AsSeCl (P63mc)

The starting structure is a calculated one from the Alexandria database (agm002332242).

Method
rev-vdW-DF2: plane-wave DFT (Quantum ESPRESSO), gave the structure
HSE06+D3(BJ): hybrid DFT (VASP), at the rev-vdW-DF2 geometry

Computing times, on virtual CPUs of a shared AMD EPYC server
Method | k-points | One run
rev-vdW-DF2 (Quantum ESPRESSO) | 8×8×2 | 3.6 min on 2 CPUs
r2SCAN+D3(BJ) (VASP) | 8×8×2 | not given
LC-ωPBE (VASP) | 5×5×1 | not given
HSE06+D3(BJ) (VASP) | 5×5×1 | not given
RPA@r2SCAN (VASP) | n/a | not given
One run is the wall time to compute the 6-atom cell from scratch, at fixed geometry with those k-points, plus any analysis of its bands, orbitals and charges, which differs between methods. The RPA's time for a cell covers about twenty starts of its program, on the primitive cell and several k-meshes, which count as one run.

For the thermal conductivity, force constants were fitted to randomly displaced supercells, with k-meshes of their own, for the phonons' Boltzmann equation with three-phonon, four-phonon and isotope scattering. The crystal is perfect, ordered and at its 0 K volume, and conduction and scattering by electrons are left out. With PBEsol, half of about 90 measured crystals came within a fifth and nine in ten within a factor of 1.7, not counting the softest and most anharmonic, for which no value is given. Heat that tunnels between modes is added, by Wigner's formula. In four layered crystals, rev-vdW-DF2 came within 35% along the layers and up to twice too high across them.

Properties
Property | Method and value
Band gap (eV) | rev-vdW-DF2 gives 1.07, HSE06+D3(BJ) gives 1.67
Formation energy (eV/atom) | rev-vdW-DF2 gives −0.461
Volume per atom (Å³) | rev-vdW-DF2 gives 24.25
Mean lattice thermal conductivity at 300 K (W/(m K)) | rev-vdW-DF2 gives 3.19

In rev-vdW-DF2 the gap is indirect; the valence edge is mainly Se p and Cl p; the conduction edge is mainly As p. LC-ωPBE typically makes a semiconductor's gap 4.5 eV too wide. The hybrid LC-ωPBE in the program VASP disagrees on the band gap, giving 5.64 eV.

Stability
At 0 K, rev-vdW-DF2 finds no imaginary vibration at the zone centre. The RPA's numerical error is about 5 meV per atom in a crystal with a clear gap and 15 in one without, or at times three times that, so it doesn't resolve smaller differences. In RPA@r2SCAN (VASP), at the rev-vdW-DF2 geometry and so with some strain energy, this crystal's formation energy from the elements is −0.377 eV/atom.

Structure
The crystal is hexagonal (P63mc). Its primitive cell in extended XYZ format, in Å:
6
Lattice="3.7297 0 0 -1.8648 3.23 0 0 0 12.0771" pbc="T T T"
Cl 0 0 1.675
Cl 0 0 7.714
As 0 2.153 12.059
As 1.865 1.077 6.021
Se 0 2.153 4.55
Se 1.865 1.077 10.589